Relaxed structures: Na15PbLi16S16

A second Pb atom was put on Na sites at different distances from the first, in Pb-doped NaLiS. All runs used one cell of 48 atoms, in which the atoms and the lattice relaxed.

Na15PbLi16S16 (I4mm), spin-polarized, relaxed in HSE06:
{"group": "I4mm", "cell": {"a": 11.342, "c": 13.273}, "sites": [["Li", "8c", 0.1239, 0.1239, 0.881], ["Li", "8c", 0.1265, 0.1265, 0.3672], ["Li", "16e", 0.1233, 0.3746, 0.3766], ["Na", "2a", 0, 0, 0.2058], ["Na", "4b", 0, 0.5, 0.1971], ["Na", "8c", 0.25, 0.25, 0.1982], ["Na", "8d", 0, 0.2413, 0.5477], ["Na", "8d", 0, 0.2515, 0.0528], ["Pb", "2a", 0, 0, 0.7163], ["S", "2a", 0, 0, 0.4569], ["S", "2a", 0, 0, 0.9952], ["S", "4b", 0, 0.5, 0.4835], ["S", "8c", 0.2485, 0.2485, 0.4827], ["S", "8d", 0, 0.2536, 0.769], ["S", "8d", 0, 0.2549, 0.2644]]}

Na15PbLi16S16 (I4mm), spin-polarized, relaxed in PBEsol:
{"group": "I4mm", "cell": {"a": 11.289, "c": 13.237}, "sites": [["Li", "8c", 0.1237, 0.1237, 0.8802], ["Li", "8c", 0.1266, 0.1266, 0.3678], ["Li", "16e", 0.1234, 0.3745, 0.3766], ["Na", "2a", 0, 0, 0.2051], ["Na", "4b", 0, 0.5, 0.1969], ["Na", "8c", 0.25, 0.25, 0.198], ["Na", "8d", 0, 0.2413, 0.5485], ["Na", "8d", 0, 0.2512, 0.0527], ["Pb", "2a", 0, 0, 0.7156], ["S", "2a", 0, 0, 0.4593], ["S", "2a", 0, 0, 0.9943], ["S", "4b", 0, 0.5, 0.4837], ["S", "8c", 0.2487, 0.2487, 0.4829], ["S", "8d", 0, 0.2536, 0.7686], ["S", "8d", 0, 0.2546, 0.2644]]}

Na15PbLi16S16 (I4mm), spin-polarized, relaxed in r2SCAN:
{"group": "I4mm", "cell": {"a": 11.349, "c": 13.283}, "sites": [["Li", "8c", 0.1238, 0.1238, 0.8806], ["Li", "8c", 0.1266, 0.1266, 0.3672], ["Li", "16e", 0.1232, 0.3745, 0.3766], ["Na", "2a", 0, 0, 0.2059], ["Na", "4b", 0, 0.5, 0.1969], ["Na", "8c", 0.2497, 0.2497, 0.1979], ["Na", "8d", 0, 0.2411, 0.5484], ["Na", "8d", 0, 0.2514, 0.0529], ["Pb", "2a", 0, 0, 0.7161], ["S", "2a", 0, 0, 0.457], ["S", "2a", 0, 0, 0.9957], ["S", "4b", 0, 0.5, 0.484], ["S", "8c", 0.2486, 0.2486, 0.4831], ["S", "8d", 0, 0.2543, 0.7684], ["S", "8d", 0, 0.2548, 0.2639]]}

Na15PbLi16S16 (I4mm), spin-polarized, relaxed in r2SCAN+rVV10:
{"group": "I4mm", "cell": {"a": 11.299, "c": 13.226}, "sites": [["Li", "8c", 0.1236, 0.1236, 0.8804], ["Li", "8c", 0.1267, 0.1267, 0.3674], ["Li", "16e", 0.1232, 0.3745, 0.3767], ["Na", "2a", 0, 0, 0.206], ["Na", "4b", 0, 0.5, 0.1969], ["Na", "8c", 0.2497, 0.2497, 0.1979], ["Na", "8d", 0, 0.2416, 0.5486], ["Na", "8d", 0, 0.2512, 0.0529], ["Pb", "2a", 0, 0, 0.7149], ["S", "2a", 0, 0, 0.4576], ["S", "2a", 0, 0, 0.996], ["S", "4b", 0, 0.5, 0.4844], ["S", "8c", 0.2486, 0.2486, 0.4835], ["S", "8d", 0, 0.2545, 0.7679], ["S", "8d", 0, 0.2547, 0.2637]]}

Na7PbLi8S8 (C2/m), close pair, relaxed in HSE06:
{"group": "C2/m", "cell": {"a": 17.476, "b": 11.411, "c": 11.416, "beta": 129.98}, "sites": [["Li", "8j", 0.2336, 0.1284, 0.2318], ["Li", "8j", 0.2397, 0.129, 0.9854], ["Li", "8j", 0.2449, 0.3804, 0.4982], ["Li", "8j", 0.2485, 0.3786, 0.2446], ["Na", "4i", 0.0724, 0.5, 0.9436], ["Na", "4i", 0.075, 0, 0.9469], ["Na", "4i", 0.0753, 0, 0.4521], ["Na", "8j", 0.0733, 0.2504, 0.6983], ["Na", "8j", 0.0734, 0.2538, 0.1994], ["Pb", "4i", 0.09, 0.5, 0.5033], ["S", "4i", 0.1336, 0, 0.2622], ["S", "4i", 0.1375, 0, 0.7615], ["S", "4i", 0.1427, 0.5, 0.2592], ["S", "4i", 0.1735, 0.5, 0.8051], ["S", "8j", 0.1381, 0.2563, 0.0097], ["S", "8j", 0.1456, 0.2456, 0.5266]]}

Na7PbLi8S8 (started in C2/m), close pair, relaxed in PBEsol:
{"group": "Cm", "cell": {"a": 17.395, "b": 11.339, "c": 11.349, "beta": 129.85}, "sites": [["Li", "4b", 0.1101, 0.3721, 0.4837], ["Li", "4b", 0.1147, 0.3711, 0.2352], ["Li", "4b", 0.1203, 0.1199, 0.7487], ["Li", "4b", 0.1236, 0.1217, 0.4949], ["Li", "4b", 0.1264, 0.3783, 0.0051], ["Li", "4b", 0.1298, 0.3801, 0.7514], ["Li", "4b", 0.1352, 0.1289, 0.2648], ["Li", "4b", 0.1399, 0.1279, 0.0163], ["Na", "2a", 0.3001, 0, 0.3026], ["Na", "2a", 0.3006, 0, 0.7986], ["Na", "2a", 0.3027, 0.5, 0.3072], ["Na", "2a", 0.4472, 0.5, 0.1928], ["Na", "2a", 0.4494, 0, 0.7013], ["Na", "2a", 0.45, 0, 0.1975], ["Na", "4b", 0.3019, 0.2533, 0.051], ["Na", "4b", 0.3019, 0.2528, 0.5518], ["Na", "4b", 0.4481, 0.2528, 0.9482], ["Na", "4b", 0.4482, 0.2532, 0.4491], ["Pb", "2a", 0.2854, 0.5, 0.7498], ["Pb", "2a", 0.4647, 0.5, 0.7502], ["S", "2a", 0.0088, 0.5, 0.5125], ["S", "2a", 0.0125, 0.5, 0.0112], ["S", "2a", 0.017, 0, 0.5098], ["S", "2a", 0.0463, 0, 0.054], ["S", "2a", 0.2035, 0.5, 0.4458], ["S", "2a", 0.233, 0.5, 0.9903], ["S", "2a", 0.2375, 0, 0.4888], ["S", "2a", 0.2413, 0, 0.9877], ["S", "4b", 0.0132, 0.244, 0.2605], ["S", "4b", 0.0201, 0.2543, 0.7756], ["S", "4b", 0.2299, 0.2457, 0.7244], ["S", "4b", 0.2368, 0.256, 0.2395]]}

Na7PbLi8S8 (C2/m), close pair, relaxed in r2SCAN:
{"group": "C2/m", "cell": {"a": 17.488, "b": 11.414, "c": 11.42, "beta": 129.96}, "sites": [["Li", "8j", 0.2339, 0.1282, 0.2323], ["Li", "8j", 0.2396, 0.129, 0.9851], ["Li", "8j", 0.2447, 0.3804, 0.498], ["Li", "8j", 0.2485, 0.3786, 0.2447], ["Na", "4i", 0.0721, 0.5, 0.9428], ["Na", "4i", 0.0748, 0, 0.4516], ["Na", "4i", 0.0751, 0, 0.9472], ["Na", "8j", 0.0728, 0.2511, 0.698], ["Na", "8j", 0.0731, 0.2534, 0.1988], ["Pb", "4i", 0.0897, 0.5, 0.5025], ["S", "4i", 0.1329, 0, 0.2615], ["S", "4i", 0.137, 0, 0.7608], ["S", "4i", 0.142, 0.5, 0.2583], ["S", "4i", 0.1732, 0.5, 0.8055], ["S", "8j", 0.1377, 0.2562, 0.0095], ["S", "8j", 0.1451, 0.245, 0.5258]]}

Na7PbLi8S8 (C2/m), close pair, relaxed in r2SCAN+rVV10:
{"group": "C2/m", "cell": {"a": 17.406, "b": 11.361, "c": 11.369, "beta": 129.95}, "sites": [["Li", "8j", 0.2344, 0.1282, 0.2329], ["Li", "8j", 0.2396, 0.129, 0.9849], ["Li", "8j", 0.2448, 0.3803, 0.498], ["Li", "8j", 0.2486, 0.3785, 0.2446], ["Na", "4i", 0.072, 0.5, 0.9426], ["Na", "4i", 0.0746, 0, 0.4515], ["Na", "4i", 0.0753, 0, 0.9477], ["Na", "8j", 0.0727, 0.2514, 0.6981], ["Na", "8j", 0.0731, 0.2532, 0.1988], ["Pb", "4i", 0.0891, 0.5, 0.5006], ["S", "4i", 0.1328, 0, 0.2614], ["S", "4i", 0.1367, 0, 0.7604], ["S", "4i", 0.1415, 0.5, 0.2578], ["S", "4i", 0.1722, 0.5, 0.8049], ["S", "8j", 0.1375, 0.256, 0.0094], ["S", "8j", 0.1446, 0.2448, 0.5252]]}

Na7PbLi8S8 (Cm), middle pair, relaxed in HSE06:
{"group": "Cm", "cell": {"a": 13.101, "b": 16.355, "c": 10.455, "beta": 128.79}, "sites": [["Li", "2a", 0.016, 0, 0.0002], ["Li", "2a", 0.2261, 0, 0.4823], ["Li", "2a", 0.2438, 0.5, 0.5174], ["Li", "2a", 0.4963, 0, 0.0001], ["Li", "4b", 0.0049, 0.2525, 0.0001], ["Li", "4b", 0.1244, 0.3721, 0.2537], ["Li", "4b", 0.1305, 0.1247, 0.2562], ["Li", "4b", 0.2548, 0.25, 0.5001], ["Li", "4b", 0.3706, 0.1279, 0.7464], ["Li", "4b", 0.3745, 0.3752, 0.7438], ["Na", "2a", 0.2033, 0, 0.7484], ["Na", "2a", 0.4552, 0, 0.2522], ["Na", "4b", 0.164, 0.3663, 0.9996], ["Na", "4b", 0.1794, 0.1275, 0.0001], ["Na", "4b", 0.1973, 0.2488, 0.7413], ["Na", "4b", 0.4274, 0.1215, 0.4998], ["Na", "4b", 0.4276, 0.3786, 0.4999], ["Na", "4b", 0.456, 0.2486, 0.2587], ["Pb", "2a", 0.2106, 0.5, 0.8124], ["Pb", "2a", 0.398, 0.5, 0.1871], ["S", "2a", 0.2213, 0.5, 0.2606], ["S", "2a", 0.2371, 0, 0.2508], ["S", "2a", 0.4605, 0, 0.7392], ["S", "2a", 0.4863, 0.5, 0.7492], ["S", "4b", 0.1422, 0.3689, 0.4958], ["S", "4b", 0.1465, 0.1312, 0.5044], ["S", "4b", 0.2362, 0.2507, 0.2498], ["S", "4b", 0.3951, 0.1266, 0.0001], ["S", "4b", 0.4047, 0.3683, 0.9999], ["S", "4b", 0.4865, 0.2492, 0.7504]]}

Na7PbLi8S8 (Cm), middle pair, relaxed in PBEsol:
{"group": "Cm", "cell": {"a": 13.075, "b": 16.255, "c": 10.407, "beta": 128.91}, "sites": [["Li", "2a", 0.0146, 0, 0], ["Li", "2a", 0.226, 0, 0.482], ["Li", "2a", 0.2439, 0.5, 0.5181], ["Li", "2a", 0.4964, 0, 0], ["Li", "4b", 0.0057, 0.253, 0], ["Li", "4b", 0.1243, 0.3722, 0.2537], ["Li", "4b", 0.1306, 0.1247, 0.256], ["Li", "4b", 0.2545, 0.25, 0.5], ["Li", "4b", 0.3707, 0.1278, 0.7463], ["Li", "4b", 0.3745, 0.3753, 0.744], ["Na", "2a", 0.2022, 0, 0.7478], ["Na", "2a", 0.4545, 0, 0.2522], ["Na", "4b", 0.1655, 0.3685, 0.9999], ["Na", "4b", 0.1792, 0.1271, 0], ["Na", "4b", 0.1973, 0.2489, 0.7426], ["Na", "4b", 0.4272, 0.3785, 0.4992], ["Na", "4b", 0.4279, 0.1215, 0.5007], ["Na", "4b", 0.4548, 0.2489, 0.2574], ["Pb", "2a", 0.2118, 0.5, 0.8096], ["Pb", "2a", 0.4021, 0.5, 0.1904], ["S", "2a", 0.2225, 0.5, 0.2613], ["S", "2a", 0.2371, 0, 0.2508], ["S", "2a", 0.4613, 0, 0.7387], ["S", "2a", 0.4863, 0.5, 0.7492], ["S", "4b", 0.1415, 0.369, 0.4962], ["S", "4b", 0.1453, 0.131, 0.5038], ["S", "4b", 0.2362, 0.2508, 0.2499], ["S", "4b", 0.3946, 0.1264, 0], ["S", "4b", 0.4046, 0.3681, 0], ["S", "4b", 0.4863, 0.2492, 0.7501]]}

Na7PbLi8S8 (Cm), middle pair, relaxed in r2SCAN:
{"group": "Cm", "cell": {"a": 13.11, "b": 16.367, "c": 10.458, "beta": 128.79}, "sites": [["Li", "2a", 0.0041, 0.5, 0.0002], ["Li", "2a", 0.2567, 0, 0.482], ["Li", "2a", 0.274, 0.5, 0.5176], ["Li", "2a", 0.4849, 0.5, 0], ["Li", "4b", 0.1256, 0.125, 0.2561], ["Li", "4b", 0.1292, 0.3722, 0.2535], ["Li", "4b", 0.245, 0.25, 0.5], ["Li", "4b", 0.3694, 0.3749, 0.7439], ["Li", "4b", 0.3759, 0.1279, 0.7466], ["Li", "4b", 0.4949, 0.2471, 0.0001], ["Na", "2a", 0.0455, 0.5, 0.7485], ["Na", "2a", 0.2971, 0.5, 0.2518], ["Na", "4b", 0.0445, 0.2513, 0.7419], ["Na", "4b", 0.072, 0.3785, 0.4998], ["Na", "4b", 0.0721, 0.1214, 0.5002], ["Na", "4b", 0.3025, 0.2513, 0.258], ["Na", "4b", 0.3206, 0.3727, 0.0001], ["Na", "4b", 0.3341, 0.1336, 0], ["Pb", "2a", 0.1022, 0, 0.8114], ["Pb", "2a", 0.2899, 0, 0.1878], ["S", "2a", 0.0134, 0, 0.2508], ["S", "2a", 0.0394, 0.5, 0.261], ["S", "2a", 0.2628, 0.5, 0.7494], ["S", "2a", 0.279, 0, 0.7391], ["S", "4b", 0.0129, 0.2509, 0.2498], ["S", "4b", 0.0958, 0.1328, 0.9998], ["S", "4b", 0.1057, 0.3736, 0.0001], ["S", "4b", 0.2633, 0.249, 0.7505], ["S", "4b", 0.3536, 0.3687, 0.4953], ["S", "4b", 0.3585, 0.1314, 0.5045]]}

Na7PbLi8S8 (Cm), middle pair, relaxed in r2SCAN+rVV10:
{"group": "Cm", "cell": {"a": 13.061, "b": 16.291, "c": 10.413, "beta": 128.83}, "sites": [["Li", "2a", 0.0039, 0.5, 0.9999], ["Li", "2a", 0.2565, 0, 0.4821], ["Li", "2a", 0.2746, 0.5, 0.518], ["Li", "2a", 0.4853, 0.5, 0.0001], ["Li", "4b", 0.1254, 0.1251, 0.2561], ["Li", "4b", 0.1293, 0.3721, 0.2534], ["Li", "4b", 0.2451, 0.25, 0.5], ["Li", "4b", 0.3694, 0.3749, 0.7439], ["Li", "4b", 0.3758, 0.1278, 0.7465], ["Li", "4b", 0.4943, 0.2467, 0], ["Na", "2a", 0.0456, 0.5, 0.7483], ["Na", "2a", 0.2969, 0.5, 0.2513], ["Na", "4b", 0.0446, 0.2512, 0.7426], ["Na", "4b", 0.0722, 0.3783, 0.4999], ["Na", "4b", 0.0723, 0.1216, 0.5002], ["Na", "4b", 0.3021, 0.2512, 0.2575], ["Na", "4b", 0.3207, 0.3727, 0.9999], ["Na", "4b", 0.3334, 0.133, 0.9998], ["Pb", "2a", 0.1012, 0, 0.8113], ["Pb", "2a", 0.2908, 0, 0.1898], ["S", "2a", 0.0132, 0, 0.2507], ["S", "2a", 0.0399, 0.5, 0.2613], ["S", "2a", 0.2625, 0.5, 0.7493], ["S", "2a", 0.2783, 0, 0.7387], ["S", "4b", 0.0125, 0.251, 0.2499], ["S", "4b", 0.0963, 0.1333, 0.0002], ["S", "4b", 0.1061, 0.3737, 0.9999], ["S", "4b", 0.2627, 0.2489, 0.7501], ["S", "4b", 0.3544, 0.3686, 0.4955], ["S", "4b", 0.3588, 0.1313, 0.5044]]}

Na7PbLi8S8 (Cm), far pair, relaxed in HSE06:
{"group": "Cm", "cell": {"a": 17.581, "b": 11.371, "c": 11.374, "beta": 129.98}, "sites": [["Li", "4b", 0.3712, 0.1239, 0.2449], ["Li", "4b", 0.3725, 0.3774, 0.0044], ["Li", "4b", 0.3729, 0.1214, 0.999], ["Li", "4b", 0.3735, 0.3733, 0.7435], ["Li", "4b", 0.3737, 0.375, 0.5], ["Li", "4b", 0.3743, 0.379, 0.2452], ["Li", "4b", 0.386, 0.1295, 0.5099], ["Li", "4b", 0.3873, 0.1276, 0.7652], ["Na", "2a", 0.0375, 0.5, 0.7919], ["Na", "2a", 0.0525, 0.5, 0.2984], ["Na", "2a", 0.0539, 0, 0.8033], ["Na", "2a", 0.1969, 0.5, 0.1992], ["Na", "2a", 0.1994, 0, 0.6788], ["Na", "2a", 0.2019, 0, 0.2256], ["Na", "4b", 0.0492, 0.2421, 0.5472], ["Na", "4b", 0.0533, 0.2485, 0.056], ["Na", "4b", 0.196, 0.2454, 0.9488], ["Na", "4b", 0.1993, 0.2253, 0.4464], ["Pb", "2a", 0.0262, 0, 0.2696], ["Pb", "2a", 0.2009, 0.5, 0.7044], ["S", "2a", 0.245, 0.5, 0.9923], ["S", "2a", 0.2657, 0, 0.0163], ["S", "2a", 0.266, 0.5, 0.5127], ["S", "2a", 0.307, 0, 0.5587], ["S", "2a", 0.4727, 0.5, 0.9665], ["S", "2a", 0.4817, 0.5, 0.4893], ["S", "2a", 0.4845, 0, 0.4777], ["S", "2a", 0.4865, 0, 0.9927], ["S", "4b", 0.2653, 0.2467, 0.7637], ["S", "4b", 0.2691, 0.2494, 0.2705], ["S", "4b", 0.4803, 0.2416, 0.2294], ["S", "4b", 0.4871, 0.2567, 0.7374]]}

Na7PbLi8S8 (Cm), far pair, relaxed in PBEsol:
{"group": "Cm", "cell": {"a": 17.425, "b": 11.306, "c": 11.307, "beta": 129.58}, "sites": [["Li", "4b", 0.3692, 0.1245, 0.2427], ["Li", "4b", 0.3709, 0.374, 0.7435], ["Li", "4b", 0.3724, 0.374, 0], ["Li", "4b", 0.3743, 0.1208, 0.9999], ["Li", "4b", 0.375, 0.3756, 0.5003], ["Li", "4b", 0.3788, 0.3778, 0.2516], ["Li", "4b", 0.3793, 0.1277, 0.5042], ["Li", "4b", 0.3847, 0.1257, 0.7627], ["Na", "2a", 0.042, 0.5, 0.7886], ["Na", "2a", 0.0522, 0, 0.8002], ["Na", "2a", 0.0532, 0.5, 0.3055], ["Na", "2a", 0.1976, 0, 0.6877], ["Na", "2a", 0.1981, 0.5, 0.2008], ["Na", "2a", 0.2058, 0, 0.2199], ["Na", "4b", 0.0496, 0.2518, 0.5496], ["Na", "4b", 0.0541, 0.2504, 0.0552], ["Na", "4b", 0.1959, 0.2464, 0.9482], ["Na", "4b", 0.1996, 0.236, 0.4473], ["Pb", "2a", 0.0324, 0, 0.2646], ["Pb", "2a", 0.2097, 0.5, 0.7209], ["S", "2a", 0.2593, 0.5, 0.0091], ["S", "2a", 0.2637, 0, 0.0133], ["S", "2a", 0.2656, 0.5, 0.5116], ["S", "2a", 0.2933, 0, 0.5497], ["S", "2a", 0.4719, 0, 0.4645], ["S", "2a", 0.4744, 0.5, 0.9707], ["S", "2a", 0.4842, 0.5, 0.4898], ["S", "2a", 0.4873, 0, 0.9912], ["S", "4b", 0.2654, 0.2444, 0.7665], ["S", "4b", 0.268, 0.2526, 0.2685], ["S", "4b", 0.4825, 0.243, 0.2302], ["S", "4b", 0.4851, 0.2547, 0.7355]]}

Na7PbLi8S8 (Cm), far pair, relaxed in r2SCAN:
{"group": "Cm", "cell": {"a": 17.581, "b": 11.377, "c": 11.376, "beta": 129.94}, "sites": [["Li", "4b", 0.3709, 0.1239, 0.2446], ["Li", "4b", 0.3726, 0.3775, 0.004], ["Li", "4b", 0.3731, 0.3735, 0.7434], ["Li", "4b", 0.3732, 0.1213, 0.9993], ["Li", "4b", 0.3739, 0.375, 0.5], ["Li", "4b", 0.3752, 0.379, 0.2461], ["Li", "4b", 0.3851, 0.1293, 0.5091], ["Li", "4b", 0.3871, 0.1274, 0.765], ["Na", "2a", 0.0376, 0.5, 0.7913], ["Na", "2a", 0.0532, 0.5, 0.2998], ["Na", "2a", 0.054, 0, 0.8033], ["Na", "2a", 0.1969, 0.5, 0.1991], ["Na", "2a", 0.1988, 0, 0.6795], ["Na", "2a", 0.2014, 0, 0.2239], ["Na", "4b", 0.0496, 0.2434, 0.5481], ["Na", "4b", 0.0537, 0.2491, 0.0559], ["Na", "4b", 0.1958, 0.2455, 0.9486], ["Na", "4b", 0.1988, 0.2261, 0.4459], ["Pb", "2a", 0.027, 0, 0.269], ["Pb", "2a", 0.2005, 0.5, 0.7052], ["S", "2a", 0.2456, 0.5, 0.9933], ["S", "2a", 0.265, 0, 0.0155], ["S", "2a", 0.2656, 0.5, 0.5118], ["S", "2a", 0.3058, 0, 0.5581], ["S", "2a", 0.4739, 0.5, 0.9674], ["S", "2a", 0.4827, 0.5, 0.4905], ["S", "2a", 0.4829, 0, 0.476], ["S", "2a", 0.4871, 0, 0.9931], ["S", "4b", 0.265, 0.246, 0.7637], ["S", "4b", 0.2685, 0.2498, 0.2697], ["S", "4b", 0.4812, 0.2412, 0.2304], ["S", "4b", 0.4873, 0.2564, 0.7376]]}

Na7PbLi8S8 (Cm), far pair, relaxed in r2SCAN+rVV10:
{"group": "Cm", "cell": {"a": 17.498, "b": 11.328, "c": 11.325, "beta": 129.93}, "sites": [["Li", "4b", 0.3707, 0.1239, 0.2445], ["Li", "4b", 0.3727, 0.3775, 0.0041], ["Li", "4b", 0.3731, 0.3733, 0.7434], ["Li", "4b", 0.3732, 0.1213, 0.9992], ["Li", "4b", 0.374, 0.3749, 0.5], ["Li", "4b", 0.3751, 0.379, 0.2461], ["Li", "4b", 0.3848, 0.1294, 0.5087], ["Li", "4b", 0.387, 0.1274, 0.7651], ["Na", "2a", 0.0377, 0.5, 0.7913], ["Na", "2a", 0.0532, 0.5, 0.2998], ["Na", "2a", 0.0541, 0, 0.8034], ["Na", "2a", 0.1969, 0.5, 0.199], ["Na", "2a", 0.1987, 0, 0.6798], ["Na", "2a", 0.2011, 0, 0.2227], ["Na", "4b", 0.0497, 0.2437, 0.5483], ["Na", "4b", 0.0538, 0.2489, 0.056], ["Na", "4b", 0.1959, 0.2457, 0.9488], ["Na", "4b", 0.1987, 0.2268, 0.4461], ["Pb", "2a", 0.0276, 0, 0.2698], ["Pb", "2a", 0.2004, 0.5, 0.7048], ["S", "2a", 0.2461, 0.5, 0.9944], ["S", "2a", 0.2645, 0, 0.015], ["S", "2a", 0.2652, 0.5, 0.5113], ["S", "2a", 0.305, 0, 0.5574], ["S", "2a", 0.4744, 0.5, 0.9675], ["S", "2a", 0.4828, 0, 0.4759], ["S", "2a", 0.4831, 0.5, 0.4909], ["S", "2a", 0.4874, 0, 0.9934], ["S", "4b", 0.2647, 0.2458, 0.7636], ["S", "4b", 0.268, 0.2499, 0.2693], ["S", "4b", 0.4817, 0.241, 0.231], ["S", "4b", 0.4876, 0.2562, 0.7377]]}
